Relaxed structures: TiCo3

Films of TiCo3 with (0001) faces were cut to different thicknesses. Each has the bulk's composition, and bare surfaces. The in-plane lattice was held at the bulk's, and all atoms relaxed.

The (0001) surface of TiCo3 (R-3m), 6.1 Å film, spin-polarized, relaxed in r2SCAN (doubtful):
12
Lattice="5.068 0 0 -2.534 4.389 0 0 0 17.0965" pbc="T T F"
Ti 0 0 6.473
Co 2.534 0.022 6.514
Co 1.286 2.184 6.514
Co 3.782 2.184 6.514
Co 1.267 0.732 8.548
Co 3.801 0.732 8.548
Ti 0 2.926 8.548
Co 2.534 2.926 8.548
Co 0 1.441 10.582
Ti 2.534 1.463 10.623
Co -1.286 3.668 10.582
Co 1.286 3.668 10.582

The (0001) surface of TiCo3 (R-3m), 6.1 Å film, spin-polarized, relaxed in PBEsol:
12
Lattice="5.033 0 0 -2.5165 4.3587 0 0 0 17.0965" pbc="T T F"
Ti 0 0 6.532
Co 2.517 0.013 6.546
Co 1.27 2.173 6.546
Co 3.763 2.173 6.546
Co 1.258 0.726 8.548
Co 3.775 0.726 8.548
Ti 0 2.906 8.548
Co 2.517 2.906 8.548
Co 0 1.44 10.551
Ti 2.517 1.453 10.564
Co -1.27 3.639 10.551
Co 1.27 3.639 10.551

The (0001) surface of TiCo3 (R-3m), 12.3 Å film, spin-polarized, relaxed in r2SCAN (doubtful):
24
Lattice="5.068 0 0 -2.534 4.389 0 0 0 23.238" pbc="T T F"
Ti 0 0 6.32
Co 2.534 0.008 6.473
Co 1.274 2.191 6.473
Co 3.794 2.191 6.473
Co 1.262 0.729 8.466
Co 3.806 0.729 8.466
Co 2.534 2.932 8.466
Ti 0 2.926 8.6
Co 0 1.395 10.546
Co -1.326 3.692 10.546
Co 1.326 3.692 10.546
Ti 2.534 1.463 10.677
Ti 0 2.926 12.561
Co 1.208 0.697 12.692
Co 3.86 0.697 12.692
Co 2.534 2.994 12.692
Ti 2.534 1.463 14.638
Co 0 1.457 14.772
Co -1.272 3.66 14.772
Co 1.272 3.66 14.772
Co -1.26 2.198 16.765
Co 1.26 2.198 16.765
Co 0 4.381 16.765
Ti 0 0 16.918

The (0001) surface of TiCo3 (R-3m), 12.3 Å film, spin-polarized, relaxed in PBEsol (doubtful):
24
Lattice="5.033 0 0 -2.5165 4.3587 0 0 0 23.238" pbc="T T F"
Ti 0 0 6.505
Co 2.517 0.009 6.568
Co 1.266 2.175 6.568
Co 3.767 2.175 6.568
Co 1.253 0.723 8.521
Co 3.78 0.723 8.521
Co 2.517 2.912 8.521
Ti 0 2.906 8.627
Co 0 1.4 10.598
Ti 2.517 1.453 10.611
Co -1.304 3.659 10.598
Co 1.304 3.659 10.598
Co 1.213 0.7 12.64
Co 3.82 0.7 12.64
Ti 0 2.906 12.627
Co 2.517 2.959 12.64
Ti 2.517 1.453 14.611
Co 0 1.447 14.717
Co -1.264 3.635 14.717
Co 1.264 3.635 14.717
Ti 0 0 16.733
Co -1.25 2.184 16.67
Co 1.25 2.184 16.67
Co 0 4.35 16.67

The (0001) surface of TiCo3 (R-3m), 18.4 Å film, spin-polarized, relaxed in r2SCAN (doubtful):
36
Lattice="5.068 0 0 -2.534 4.389 0 0 0 29.3795" pbc="T T F"
Ti 0 0 6.27
Co 2.534 0.008 6.419
Co 1.274 2.191 6.419
Co 3.794 2.191 6.419
Co 1.26 0.727 8.408
Co 3.808 0.727 8.408
Co 2.534 2.934 8.408
Ti 0 2.926 8.539
Co 0 1.392 10.493
Co -1.329 3.693 10.493
Co 1.329 3.693 10.493
Ti 2.534 1.463 10.597
Ti 0 2.926 12.503
Co 1.224 0.707 12.645
Co 3.844 0.707 12.645
Co 2.534 2.976 12.645
Co 0 1.463 14.69
Ti 2.534 1.463 14.69
Co -1.267 3.657 14.69
Co 1.267 3.657 14.69
Co -1.224 2.219 16.735
Co 1.224 2.219 16.735
Co 0 4.339 16.735
Ti 0 0 16.877
Ti 2.534 1.463 18.783
Co 0 1.534 18.887
Co -1.205 3.622 18.887
Co 1.205 3.622 18.887
Ti 0 0 20.841
Co -1.26 2.199 20.971
Co 1.26 2.199 20.971
Co 0 4.381 20.971
Co 1.274 0.735 22.961
Co 3.794 0.735 22.961
Co 2.534 2.918 22.961
Ti 0 2.926 23.109

The (0001) surface of TiCo3 (R-3m), 18.4 Å film, spin-polarized, relaxed in PBEsol:
36
Lattice="5.033 0 0 -2.5165 4.3587 0 0 0 29.3795" pbc="T T F"
Ti 0 0 6.506
Co 2.517 0.009 6.568
Co 1.266 2.175 6.568
Co 3.767 2.175 6.568
Co 1.253 0.723 8.522
Co 3.78 0.723 8.522
Co 2.517 2.912 8.522
Ti 0 2.906 8.625
Co 0 1.4 10.604
Ti 2.517 1.453 10.592
Co -1.304 3.659 10.604
Co 1.304 3.659 10.604
Co 1.223 0.706 12.649
Co 3.81 0.706 12.649
Ti 0 2.906 12.626
Co 2.517 2.947 12.649
Co 0 1.453 14.69
Ti 2.517 1.453 14.69
Co -1.258 3.632 14.69
Co 1.258 3.632 14.69
Co -1.223 2.2 16.731
Co 1.223 2.2 16.731
Co 0 4.317 16.731
Ti 0 0 16.753
Co 0 1.506 18.775
Ti 2.517 1.453 18.788
Co -1.212 3.606 18.775
Co 1.212 3.606 18.775
Ti 0 0 20.755
Co -1.253 2.182 20.858
Co 1.253 2.182 20.858
Co 0 4.353 20.858
Co 1.266 0.731 22.812
Co 3.767 0.731 22.812
Co 2.517 2.897 22.812
Ti 0 2.906 22.874
